Relaxed structures: HfZrO4

In HfZrO4, every Zr atom was replaced by Ti or Sn. Each began in the structure of HfZrO4, and the atoms and the lattice relaxed within its symmetry.

HfZrO4 (I41/a), relaxed in revPBE (SIESTA):
{"group": "I4_1/a", "origin": 2, "cell": {"a": 5.135, "c": 10.621}, "sites": [["Hf", "4a", 0, 0.25, 0.125], ["O", "16f", 0.2483, 0.0001, 0.0292], ["Zr", "4b", 0, 0.25, 0.625]]}

HfTiO4 (I41/a), unstable to distortion according to a learned potential, relaxed in PBEsol (Quantum ESPRESSO):
{"group": "I4_1/a", "origin": 2, "cell": {"a": 4.933, "c": 10.36}, "sites": [["Hf", "4a", 0, 0.25, 0.125], ["O", "16f", 0.1863, 0.0172, 0.2875], ["Ti", "4b", 0, 0.25, 0.625]]}

HfTiO4 (I41/a), unstable to distortion according to a learned potential, relaxed in revPBE (SIESTA):
{"group": "I4_1/a", "origin": 2, "cell": {"a": 5.004, "c": 10.609}, "sites": [["Hf", "4a", 0, 0.25, 0.125], ["O", "16f", 0.1849, 0.0193, 0.2901], ["Ti", "4b", 0, 0.25, 0.625]]}

HfSnO4 (I41/a), unstable to distortion according to a learned potential, relaxed in PBEsol (Quantum ESPRESSO):
{"group": "I4_1/a", "origin": 2, "cell": {"a": 5.068, "c": 10.514}, "sites": [["Hf", "4a", 0, 0.25, 0.125], ["O", "16f", 0.2072, 0.021, 0.2815], ["Sn", "4b", 0, 0.25, 0.625]]}

HfSnO4 (I41/a), unstable to distortion according to a learned potential, relaxed in revPBE (SIESTA):
{"group": "I4_1/a", "origin": 2, "cell": {"a": 5.16, "c": 10.762}, "sites": [["Hf", "4a", 0, 0.25, 0.125], ["O", "16f", 0.2113, 0.0225, 0.2822], ["Sn", "4b", 0, 0.25, 0.625]]}

HfTiO4 (I41/a), held on the lattice of HfZrO4, relaxed in PBEsol (Quantum ESPRESSO):
{"group": "I4_1/a", "origin": 2, "cell": {"a": 5.056, "c": 10.325}, "sites": [["Hf", "4a", 0, 0.25, 0.125], ["O", "16f", 0.1797, 0.0203, 0.2894], ["Ti", "4b", 0, 0.25, 0.625]]}

HfTiO4 (I41/a), held on the lattice of HfZrO4, relaxed in revPBE (SIESTA):
{"group": "I4_1/a", "origin": 2, "cell": {"a": 5.135, "c": 10.628}, "sites": [["Hf", "4a", 0, 0.25, 0.125], ["O", "16f", 0.1794, 0.0222, 0.2923], ["Ti", "4b", 0, 0.25, 0.625]]}
